Relaxed structures: Ga6AlInP8

A uniaxial stress strained Ga6AlInP8 along [010]. Positive strain is tensile. Indices refer to the conventional cell of the ordered crystal (Pm). On the hexagonal axes of the simpler crystal in which In and Al aren't told apart, [010] is of the type <11-20>. The atoms and the rest of the lattice relaxed, so that the only stress is the imposed one.

Ga6AlInP8 (Pm), -1.6% uniaxial strain along [010], relaxed in PBE (VASP):
{"group": "Pm", "cell": {"a": 6.838, "b": 3.87, "c": 13.073, "beta": 99.72}, "sites": [["Al", "1b", 0.7505, 0.5, 0.7497], ["Ga", "1a", 0.502, 0, 0.4977], ["Ga", "1a", 0.7507, 0, 0.2503], ["Ga", "1a", 0.9989, 0, 0.003], ["Ga", "1b", 0.2505, 0.5, 0.2503], ["Ga", "1b", 0.5052, 0.5, 0.0054], ["Ga", "1b", 0.9969, 0.5, 0.4953], ["In", "1a", 0.2525, 0, 0.7515], ["P", "1a", 0.0609, 0, 0.1885], ["P", "1a", 0.3156, 0, 0.9485], ["P", "1a", 0.5759, 0, 0.6834], ["P", "1a", 0.8105, 0, 0.4341], ["P", "1b", 0.0429, 0.5, 0.6788], ["P", "1b", 0.3116, 0.5, 0.4366], ["P", "1b", 0.5636, 0.5, 0.1898], ["P", "1b", 0.8117, 0.5, 0.9371]]}

Ga6AlInP8 (Pm), -0.8% uniaxial strain along [010], relaxed in PBE (VASP):
{"group": "Pm", "cell": {"a": 6.822, "b": 3.902, "c": 13.062, "beta": 99.88}, "sites": [["Al", "1b", 0.7501, 0.5, 0.7496], ["Ga", "1a", 0.5017, 0, 0.4977], ["Ga", "1a", 0.7503, 0, 0.2502], ["Ga", "1a", 0.9986, 0, 0.0028], ["Ga", "1b", 0.2501, 0.5, 0.2502], ["Ga", "1b", 0.5047, 0.5, 0.0053], ["Ga", "1b", 0.9966, 0.5, 0.4951], ["In", "1a", 0.2519, 0, 0.7512], ["P", "1a", 0.0612, 0, 0.1886], ["P", "1a", 0.316, 0, 0.9486], ["P", "1a", 0.5765, 0, 0.6836], ["P", "1a", 0.8109, 0, 0.4342], ["P", "1b", 0.0434, 0.5, 0.679], ["P", "1b", 0.3121, 0.5, 0.4368], ["P", "1b", 0.564, 0.5, 0.19], ["P", "1b", 0.812, 0.5, 0.9371]]}

Ga6AlInP8 (Pm), +0.8% uniaxial strain along [010], relaxed in PBE (VASP):
{"group": "Pm", "cell": {"a": 6.791, "b": 3.965, "c": 13.042, "beta": 100.2}, "sites": [["Al", "1b", 0.749, 0.5, 0.7494], ["Ga", "1a", 0.5011, 0, 0.4976], ["Ga", "1a", 0.7496, 0, 0.2499], ["Ga", "1a", 0.9979, 0, 0.0025], ["Ga", "1b", 0.2495, 0.5, 0.25], ["Ga", "1b", 0.504, 0.5, 0.0049], ["Ga", "1b", 0.9959, 0.5, 0.4948], ["In", "1a", 0.2504, 0, 0.7507], ["P", "1a", 0.062, 0, 0.1888], ["P", "1a", 0.3169, 0, 0.9488], ["P", "1a", 0.5776, 0, 0.6841], ["P", "1a", 0.8118, 0, 0.4345], ["P", "1b", 0.0441, 0.5, 0.6793], ["P", "1b", 0.3129, 0.5, 0.4371], ["P", "1b", 0.5648, 0.5, 0.1902], ["P", "1b", 0.8126, 0.5, 0.9373]]}

Ga6AlInP8 (Pm), +1.6% uniaxial strain along [010], relaxed in PBE (VASP):
{"group": "Pm", "cell": {"a": 6.775, "b": 3.996, "c": 13.032, "beta": 100.36}, "sites": [["Al", "1b", 0.7485, 0.5, 0.7493], ["Ga", "1a", 0.5009, 0, 0.4976], ["Ga", "1a", 0.7493, 0, 0.2498], ["Ga", "1a", 0.9977, 0, 0.0023], ["Ga", "1b", 0.2492, 0.5, 0.2499], ["Ga", "1b", 0.5036, 0.5, 0.0048], ["Ga", "1b", 0.9956, 0.5, 0.4947], ["In", "1a", 0.2496, 0, 0.7505], ["P", "1a", 0.0624, 0, 0.1889], ["P", "1a", 0.3172, 0, 0.9488], ["P", "1a", 0.5781, 0, 0.6844], ["P", "1a", 0.8122, 0, 0.4346], ["P", "1b", 0.0445, 0.5, 0.6795], ["P", "1b", 0.3134, 0.5, 0.4373], ["P", "1b", 0.5652, 0.5, 0.1903], ["P", "1b", 0.8129, 0.5, 0.9374]]}

Ga6AlInP8 (Pm), +1.6% uniaxial strain along [010], other dimensions held, relaxed in PBE (VASP):
{"group": "Pm", "cell": {"a": 6.807, "b": 3.996, "c": 13.052, "beta": 100.04}, "sites": [["Al", "1b", 0.7485, 0.5, 0.7492], ["Ga", "1a", 0.5008, 0, 0.4976], ["Ga", "1a", 0.7493, 0, 0.2498], ["Ga", "1a", 0.998, 0, 0.0023], ["Ga", "1b", 0.2492, 0.5, 0.2499], ["Ga", "1b", 0.5038, 0.5, 0.0048], ["Ga", "1b", 0.9954, 0.5, 0.4948], ["In", "1a", 0.2495, 0, 0.7504], ["P", "1a", 0.0623, 0, 0.1889], ["P", "1a", 0.3174, 0, 0.9487], ["P", "1a", 0.5779, 0, 0.6844], ["P", "1a", 0.8119, 0, 0.4346], ["P", "1b", 0.0445, 0.5, 0.6796], ["P", "1b", 0.3131, 0.5, 0.4373], ["P", "1b", 0.5652, 0.5, 0.1903], ["P", "1b", 0.8132, 0.5, 0.9374]]}
